Triclinic BaFe2P2O8 from first principles

The starting structure is Materials Project mp-1103865.

Method
VASP relaxed the atoms and the lattice in PBE+U, with PBE PAW potentials (O, P, Fe_pv, Ba_sv_GW), a 520 eV cutoff, Gaussian smearing of 0.05 eV, U = 5.3 eV on Fe d and 5×3×3 k-points along the computed cell's own vectors. r2SCAN was run once at that geometry, with no U, from the same starting spins. The spins are collinear and spin–orbit coupling is left out, so no moment has an orbital part. An atom's moment is the part within a sphere round it, so the atoms' moments needn't add up to the cell's. In a test, such moments on V to Ni lay typically 0.2 to 0.4 μB from measured ordered moments. In a test, a search of spin orders like the one below ended with antiparallel spins for three in four known antiferromagnets, and with parallel ones for seven in eight ferromagnets.

Computing times, on virtual CPUs of a shared Intel Xeon server
Method | k-points | Work | Runs | Total CPU time
PBE+U (VASP) | 5×3×3 | 1 cell of 26 atoms, relaxed | 19 | 29 h
r2SCAN (VASP) | 5×3×3 | 1 cell of 26 atoms, fixed geometry | 1 | 7.2 h
A total includes any relaxation, mostly from another method's geometry, and further runs for band edges, spin states, other properties or references, whose cells and meshes can differ.

The relaxed crystal lies within 0.1 Å of the higher symmetry R-3. In a test of crystals so near a higher symmetry, about one in twenty had stopped over 1 meV per atom short of its minimum. The PBE+U formation energy is against the pure elements, each relaxed by the same method but with no U on Fe. It includes the fitted corrections of Wang et al. (2021) that the Materials Project uses: −0.687 eV for each O and −2.256 eV for each Fe. In a test on known compounds, such values lay typically 0.05 eV per atom from measured enthalpies, and over 0.18 in one case of ten. It doesn't show whether the crystal is stable against other compounds.

Structure
The crystal is triclinic (P-1). Its 26-atom cell in POSCAR format:
BaFe2P2O8
1.0
4.9229 -0.0165 -0.0043
-0.0059 8.4489 0.0286
-0.0123 2.9052 8.0772
O P Fe Ba
16 4 4 2
Direct
0.7499 0.5821 0.3887
0.2499 0.5821 0.8887
0.7501 0.4179 0.1113
0.2501 0.4179 0.6113
0.9122 0.8392 0.1562
0.4122 0.8392 0.6562
0.8936 0.8392 0.4556
0.3936 0.8392 0.9556
0.4512 0.8403 0.2952
0.9512 0.8403 0.7952
0.5878 0.1608 0.3438
0.0878 0.1608 0.8438
0.6064 0.1608 0.0444
0.1064 0.1608 0.5444
0.0488 0.1597 0.2048
0.5488 0.1597 0.7048
0.751 0.7746 0.3247
0.251 0.7746 0.8247
0.749 0.2254 0.1753
0.249 0.2254 0.6753
0.7518 0.9892 0.9213
0.2482 0.0108 0.0787
0.2518 0.9892 0.4213
0.7482 0.0108 0.5787
0.75 0.5 0.75
0.25 0.5 0.25

Spin moments in μB, in the same order of atoms:
PBE+U: 0.00 0.00 0.00 0.00 0.00 0.00 0.00 0.00 0.00 0.00 0.00 0.00 0.00 0.00 0.00 0.00 0.00 0.00 0.00 0.00 3.74 −3.74 3.74 −3.74 0.00 0.00
r2SCAN: 0.00 0.00 0.00 0.00 0.00 0.00 0.00 0.00 0.00 0.00 0.00 0.00 −0.01 −0.01 0.00 0.00 0.00 0.00 0.00 0.00 3.62 −3.62 3.62 −3.62 0.00 0.00

Results
Property | Method and value
Net spin moment of the 26-atom cell | PBE+U gives 0.00 μB, r2SCAN gives 0.00 μB
Formation energy | PBE+U gives −2.650 eV/atom
Volume | PBE+U gives 12.91 Å³ per atom

In PBE+U the state given has antiparallel spins that cancel, and a gap at the computed k-points. Its spins started with sizes of 5 μB on Fe. The crystal was first relaxed from a start with parallel spins, and two other patterns of signs were then tried at that geometry. The lower lay 10 meV per atom of Fe below the first state, so it was relaxed in its turn and is the one given. The first had parallel spins, with a net moment of 16.00 μB for this cell. An order that wasn't tried may lie lower. The relaxation kept the symmetry of the atoms and their starting spins. Any distortions of under 0.02 Å were then averaged out.